IrNiGeSi (P21/m)

IrNiGeSi was built from CoNiGeSi (P21/m; itself made from NiSi by substitution) by replacing Co by Ir.

The geometry is from PBE (VASP, 500 eV cutoff) under symmetry constraints. Values from the machine-learned potential PET-OMat-S follow a separate relaxation.

Computing times, on virtual CPUs of a shared server
Method | k-points | One run
PBE (VASP) | 7×11×6 | 4.2 min on 2 CPUs
r2SCAN (VASP) | 7×11×6 | 4.8 min on 8 CPUs
PET-OMat-S | n/a | under 1 s on 1 CPU
One run is the wall time to compute the 8-atom cell from scratch, at fixed geometry with those k-points, plus any analysis of its bands, orbitals and charges, which differs between methods.

The density of states is a broadened average over interpolated bands, and can be 20% or more from the value at the Fermi level itself. The properties listed below are for a state with no moment on Ni.

data_IrNiGeSi
_symmetry_space_group_name_H-M 'P21/m'
_symmetry_Int_Tables_number 11
_cell_length_a 5.329
_cell_length_b 3.533
_cell_length_c 6.086
_cell_angle_alpha 90
_cell_angle_beta 90.08
_cell_angle_gamma 90
loop_
_atom_site_label
_atom_site_fract_x
_atom_site_fract_y
_atom_site_fract_z
Si1 0.816 0.25 0.4246
Ir1 0.0049 0.25 0.7903
Ni1 0.4948 0.25 0.6855
Ge1 0.3192 0.25 0.0919

Formation energy (eV/atom): PBE gives −0.471, PET-OMat-S gives −0.454
Volume per atom (Å³): PBE gives 14.32, PET-OMat-S gives 14.29
Bulk modulus (GPa): PET-OMat-S gives 166
Density of states at E_F (states/eV per atom): PBE gives 0.30

It has no band gap in PBE, and the states at the Fermi level are mainly Ni d and Ir d.

At 0 K, PET-OMat-S finds a vibration that is very soft or unstable.